Relaxed structures: Pt4Cu3Sn

Films of Pt4Cu3Sn with (100) faces were cut to different thicknesses. Each has the bulk's composition, and bare surfaces. Indices refer to the conventional cell of the ordered crystal (I4/mmm). On the tetragonal axes of the simpler crystal in which Cu and Sn aren't told apart, (100) is of the type {110}. The in-plane lattice was held at the bulk's, and all atoms relaxed.

The (100) surface of Pt4Cu3Sn (I4/mmm), 4.0 Å film, relaxed in r2SCAN:
16
Lattice="14.1992 0 0 0 4.0295 0 0 0 15.0021" pbc="T T F"
Sn 0 2.015 6.055
Pt 1.792 0 6.445
Pt 12.407 0 6.445
Cu 3.636 2.015 6.623
Cu 7.1 2.015 6.597
Cu 10.564 2.015 6.623
Pt 5.455 0 6.74
Pt 8.744 0 6.74
Pt 1.645 2.015 8.262
Pt 12.555 2.015 8.262
Cu 0 0 8.405
Cu 3.464 0 8.379
Cu 10.735 0 8.379
Pt 5.308 2.015 8.557
Pt 8.892 2.015 8.557
Sn 7.1 0 8.947

The (100) surface of Pt4Cu3Sn (I4/mmm), 4.0 Å film, relaxed in PBEsol:
16
Lattice="14.175 0 0 0 4.0032 0 0 0 15.0021" pbc="T T F"
Sn 0 2.002 6.059
Pt 1.808 0 6.456
Pt 12.367 0 6.456
Cu 3.625 2.002 6.613
Cu 7.088 2.002 6.621
Cu 10.55 2.002 6.613
Pt 5.439 0 6.744
Pt 8.736 0 6.744
Pt 1.648 2.002 8.258
Pt 12.527 2.002 8.258
Cu 0 0 8.381
Cu 3.463 0 8.389
Cu 10.712 0 8.389
Pt 5.279 2.002 8.546
Pt 8.896 2.002 8.546
Sn 7.088 0 8.943

The (100) surface of Pt4Cu3Sn (I4/mmm), 6.0 Å film, relaxed in r2SCAN:
24
Lattice="14.1992 0 0 0 4.0295 0 0 0 17.0037" pbc="T T F"
Sn 0 2.015 6.273
Cu 7.1 2.015 6.458
Pt 1.799 0 6.588
Pt 5.254 0 6.591
Pt 8.945 0 6.591
Pt 12.4 0 6.588
Cu 3.55 2.015 6.559
Cu 10.649 2.015 6.559
Cu 0 0 8.502
Cu 3.517 0 8.502
Sn 7.1 0 8.502
Cu 10.682 0 8.502
Pt 1.762 2.015 8.502
Pt 5.274 2.015 8.502
Pt 8.925 2.015 8.502
Pt 12.437 2.015 8.502
Pt 1.799 0 10.416
Pt 5.254 0 10.413
Pt 8.945 0 10.413
Pt 12.4 0 10.416
Cu 3.55 2.015 10.445
Cu 10.649 2.015 10.445
Cu 7.1 2.015 10.546
Sn 0 2.015 10.731

The (100) surface of Pt4Cu3Sn (I4/mmm), 6.0 Å film, relaxed in PBEsol:
24
Lattice="14.175 0 0 0 4.0032 0 0 0 17.0037" pbc="T T F"
Sn 0 2.002 6.284
Cu 7.088 2.002 6.484
Pt 1.808 0 6.602
Pt 5.237 0 6.604
Pt 8.938 0 6.604
Pt 12.367 0 6.602
Cu 3.54 2.002 6.557
Cu 10.635 2.002 6.557
Cu 0 0 8.502
Cu 3.511 0 8.502
Sn 7.088 0 8.502
Cu 10.664 0 8.502
Pt 1.76 2.002 8.502
Pt 5.247 2.002 8.502
Pt 8.928 2.002 8.502
Pt 12.415 2.002 8.502
Pt 1.808 0 10.401
Pt 5.237 0 10.399
Pt 8.938 0 10.399
Pt 12.367 0 10.401
Cu 3.54 2.002 10.447
Cu 10.635 2.002 10.447
Cu 7.088 2.002 10.519
Sn 0 2.002 10.72

The (100) surface of Pt4Cu3Sn (I4/mmm), 8.0 Å film, relaxed in r2SCAN:
32
Lattice="14.1992 0 0 0 4.0295 0 0 0 19.0052" pbc="T T F"
Sn 0 2.015 6.258
Cu 7.1 2.015 6.467
Pt 1.826 0 6.571
Pt 5.236 0 6.585
Pt 8.963 0 6.585
Pt 12.373 0 6.571
Cu 3.567 2.015 6.554
Cu 10.632 2.015 6.554
Cu 0 0 8.48
Cu 3.531 0 8.512
Sn 7.1 0 8.463
Cu 10.668 0 8.512
Pt 1.792 2.015 8.479
Pt 5.266 2.015 8.525
Pt 8.933 2.015 8.525
Pt 12.408 2.015 8.479
Pt 1.833 0 10.48
Pt 5.308 0 10.526
Pt 8.891 0 10.526
Pt 12.366 0 10.48
Sn 0 2.015 10.542
Cu 3.569 2.015 10.494
Cu 7.1 2.015 10.525
Cu 10.631 2.015 10.494
Pt 1.864 2.015 12.421
Pt 5.274 2.015 12.434
Pt 8.926 2.015 12.434
Pt 12.335 2.015 12.421
Cu 0 0 12.538
Cu 3.532 0 12.451
Cu 10.667 0 12.451
Sn 7.1 0 12.747

The (100) surface of Pt4Cu3Sn (I4/mmm), 8.0 Å film, relaxed in PBEsol:
32
Lattice="14.175 0 0 0 4.0032 0 0 0 19.0052" pbc="T T F"
Sn 0 2.002 6.279
Cu 7.088 2.002 6.494
Pt 1.835 0 6.593
Pt 5.223 0 6.602
Pt 8.952 0 6.602
Pt 12.34 0 6.593
Cu 3.559 2.002 6.563
Cu 10.616 2.002 6.563
Cu 0 0 8.485
Cu 3.529 0 8.523
Sn 7.088 0 8.474
Cu 10.646 0 8.523
Pt 1.795 2.002 8.486
Pt 5.25 2.002 8.53
Pt 8.925 2.002 8.53
Pt 12.38 2.002 8.486
Pt 1.837 0 10.475
Pt 5.293 0 10.519
Pt 8.882 0 10.519
Pt 12.338 0 10.475
Sn 0 2.002 10.531
Cu 3.558 2.002 10.483
Cu 7.088 2.002 10.52
Cu 10.617 2.002 10.483
Cu 3.528 0 12.442
Cu 10.647 0 12.442
Pt 1.864 2.002 12.403
Pt 5.253 2.002 12.412
Pt 8.922 2.002 12.412
Pt 12.311 2.002 12.403
Cu 0 0 12.512
Sn 7.088 0 12.726

The (100) surface of Pt4Cu3Sn (I4/mmm), 10.0 Å film, relaxed in r2SCAN:
40
Lattice="14.1992 0 0 0 4.0295 0 0 0 21.0068" pbc="T T F"
Sn 0 2.015 6.233
Cu 3.568 2.015 6.55
Cu 7.1 2.015 6.466
Cu 10.631 2.015 6.55
Pt 1.807 0 6.563
Pt 5.258 0 6.585
Pt 8.941 0 6.585
Pt 12.392 0 6.563
Cu 0 0 8.48
Cu 3.515 0 8.496
Sn 7.1 0 8.48
Cu 10.684 0 8.496
Pt 1.796 2.015 8.477
Pt 5.251 2.015 8.516
Pt 8.948 2.015 8.516
Pt 12.403 2.015 8.477
Pt 1.831 0 10.503
Pt 5.246 0 10.503
Pt 8.953 0 10.503
Pt 12.368 0 10.503
Sn 0 2.015 10.503
Cu 3.542 2.015 10.503
Cu 7.1 2.015 10.503
Cu 10.657 2.015 10.503
Cu 0 0 12.526
Cu 3.515 0 12.511
Sn 7.1 0 12.527
Cu 10.684 0 12.511
Pt 1.796 2.015 12.53
Pt 5.251 2.015 12.49
Pt 8.948 2.015 12.49
Pt 12.403 2.015 12.53
Pt 1.807 0 14.444
Pt 5.258 0 14.422
Pt 8.941 0 14.422
Pt 12.392 0 14.444
Cu 3.568 2.015 14.457
Cu 7.1 2.015 14.541
Cu 10.631 2.015 14.457
Sn 0 2.015 14.774

The (100) surface of Pt4Cu3Sn (I4/mmm), 10.0 Å film, relaxed in PBEsol:
40
Lattice="14.175 0 0 0 4.0032 0 0 0 21.0068" pbc="T T F"
Sn 0 2.002 6.269
Cu 7.088 2.002 6.504
Pt 1.821 0 6.593
Pt 5.236 0 6.609
Pt 8.939 0 6.609
Pt 12.354 0 6.593
Cu 3.558 2.002 6.564
Cu 10.617 2.002 6.564
Cu 0 0 8.49
Cu 3.513 0 8.518
Sn 7.088 0 8.492
Cu 10.662 0 8.518
Pt 1.8 2.002 8.491
Pt 5.234 2.002 8.527
Pt 8.941 2.002 8.527
Pt 12.375 2.002 8.491
Pt 1.832 0 10.503
Pt 5.235 0 10.503
Pt 8.94 0 10.503
Pt 12.343 0 10.503
Sn 0 2.002 10.503
Cu 3.534 2.002 10.503
Cu 7.088 2.002 10.503
Cu 10.641 2.002 10.503
Cu 0 0 12.517
Cu 3.513 0 12.489
Sn 7.088 0 12.515
Cu 10.662 0 12.489
Pt 1.8 2.002 12.516
Pt 5.234 2.002 12.48
Pt 8.941 2.002 12.48
Pt 12.375 2.002 12.516
Pt 1.821 0 14.414
Pt 5.236 0 14.398
Pt 8.939 0 14.398
Pt 12.354 0 14.414
Cu 3.558 2.002 14.443
Cu 10.617 2.002 14.443
Cu 7.088 2.002 14.503
Sn 0 2.002 14.738
